Relaxed structures: NbP

Films of NbP with (100) faces were cut to different thicknesses. Each has the bulk's composition, and bare surfaces. The in-plane lattice was held at the bulk's, and all atoms relaxed.

The (100) surface of NbP (I41md), 5.0 Å film, relaxed in PBE (GPAW):
12
Lattice="11.4451 0 0 0 3.3417 0 0 0 16.3428" pbc="T T F"
P 6.84 0 6.504
Nb 8.671 1.671 6.548
Nb 11.235 0 6.594
P 3.879 1.671 6.605
Nb 2.846 0 8.171
P 9.443 0 8.171
P 0.814 1.671 8.171
Nb 5.807 1.671 8.171
Nb 11.235 0 9.749
P 3.879 1.671 9.737
P 6.84 0 9.838
Nb 8.671 1.671 9.794

The (100) surface of NbP (I41md), 6.7 Å film, relaxed in PBE (GPAW):
16
Lattice="11.4451 0 0 0 3.3417 0 0 0 18.0142" pbc="T T F"
P 3.892 1.671 6.364
P 6.92 0 6.469
Nb 11.187 0 6.751
Nb 8.73 1.671 6.766
Nb 2.822 0 7.93
Nb 5.754 1.671 7.971
P 0.833 1.671 8.201
P 9.488 0 8.453
P 3.765 1.671 9.561
P 6.556 0 9.813
Nb 0.031 0 10.043
Nb 8.544 1.671 10.084
Nb 3.007 0 11.249
Nb 5.465 1.671 11.263
P 1.198 1.671 11.545
P 9.614 0 11.65

The (100) surface of NbP (I41md), 8.4 Å film, relaxed in PBE (GPAW):
20
Lattice="11.4451 0 0 0 3.3417 0 0 0 19.6856" pbc="T T F"
P 6.88 0 6.521
P 3.862 1.671 6.53
Nb 11.237 0 6.579
Nb 8.705 1.671 6.58
Nb 2.87 0 8.144
P 0.881 1.671 8.109
Nb 5.74 1.671 8.089
P 9.51 0 8.238
P 6.614 0 9.843
Nb 11.441 0 9.843
P 3.824 1.671 9.843
Nb 8.537 1.671 9.843
P 9.51 0 11.447
Nb 2.87 0 11.542
P 0.881 1.671 11.577
Nb 5.74 1.671 11.597
Nb 11.237 0 13.107
Nb 8.705 1.671 13.105
P 6.88 0 13.165
P 3.862 1.671 13.156

The (100) surface of NbP (I41md), 10.0 Å film, relaxed in PBE (GPAW):
24
Lattice="11.4451 0 0 0 3.3417 0 0 0 21.357" pbc="T T F"
P 3.878 1.671 6.45
P 6.906 0 6.481
Nb 11.234 0 6.687
Nb 8.735 1.671 6.668
Nb 2.855 0 8.031
Nb 5.758 1.671 8.008
P 0.869 1.671 8.183
P 9.49 0 8.336
P 3.808 1.671 9.718
P 6.637 0 9.778
Nb 11.432 0 9.929
Nb 8.558 1.671 9.97
Nb 2.835 0 11.386
Nb 5.71 1.671 11.428
P 9.531 0 11.639
P 0.915 1.671 11.579
P 3.767 1.671 13.021
P 6.592 0 13.174
Nb 0.035 0 13.349
Nb 8.578 1.671 13.326
Nb 3.013 0 14.689
Nb 5.511 1.671 14.67
P 9.601 0 14.907
P 1.184 1.671 14.876
